Relaxed structures: GeSi5N8

One point defect at a time was put into GeSi5N8: Si vacancy (site 3 of 5); H interstitial. The perfect cell has 28 atoms. Its lattice was held, and the atoms relaxed.

A neutral Si vacancy (site 3 of 5) in GeSi5N8 (Pm), 28-atom cell, spin-polarized, relaxed in PBEsol (VASP):
27
Lattice="0 -5.8774 0 7.7149 0 0.0134 -3.8458 2.9387 6.6456" pbc="T T T"
N 5.295 -2.939 0.137
N 5.313 0 0.208
Si 5.28 -4.396 1.137
Si 5.28 -1.482 1.137
Si 2.206 -4.422 1.554
Si 2.206 -1.455 1.554
N 1.423 -2.939 2.025
N 3.856 -4.381 2.125
N 3.856 -1.497 2.125
N 1.49 0 2.062
N -1.114 -4.235 2.172
N -1.114 -1.642 2.172
Si -0.169 -2.939 2.721
Ge 4.119 -1.48 3.922
Ge 4.119 1.48 3.922
N 0.012 -2.939 4.468
N 4.954 -2.939 4.547
N 4.944 0 4.514
N 2.423 -1.482 4.637
N 0.005 0 4.59
N 2.423 1.482 4.637
Si 1.64 0 5.046
Si 1.623 -2.939 5.123
Si -1.371 -2.939 5.533
Si -1.412 0 5.536
N -1.448 -1.471 6.461
N -1.448 1.471 6.461

A neutral H interstitial in GeSi5N8 (Pm), 28-atom cell, spin-polarized, relaxed in PBEsol (VASP):
29
Lattice="0 -5.8774 0 7.7149 0 0.0134 -3.8458 2.9387 6.6456" pbc="T T T"
N 5.398 -2.937 0.143
N 5.353 -0.018 0.155
Si 5.366 -4.418 1.042
Si 5.339 -1.471 1.096
Si 2.228 -4.443 1.432
Si 2.293 -1.49 1.5
N 1.415 -2.964 1.901
N 1.438 -0.03 1.948
N 3.875 -4.175 1.975
N -0.993 -4.445 2.133
H 3.892 -3.113 2.103
N -0.995 -1.489 2.153
N 3.931 -1.49 2.161
Si -0.179 -2.968 2.644
Si -0.175 -0.031 2.666
Ge 4.15 -1.526 4.039
Ge 4.151 1.239 3.972
N 0.029 -2.994 4.358
N 0.025 -0.05 4.385
N 4.974 -3.073 4.51
N 2.394 -1.513 4.582
N 2.398 1.445 4.593
N -2.806 -0.159 4.932
Si 1.614 -2.982 5.045
Si 1.634 -0.02 5.043
Si -1.31 -3.05 5.445
Si -1.245 -0.105 5.553
N -1.255 -1.619 6.409
N -1.225 1.402 6.447
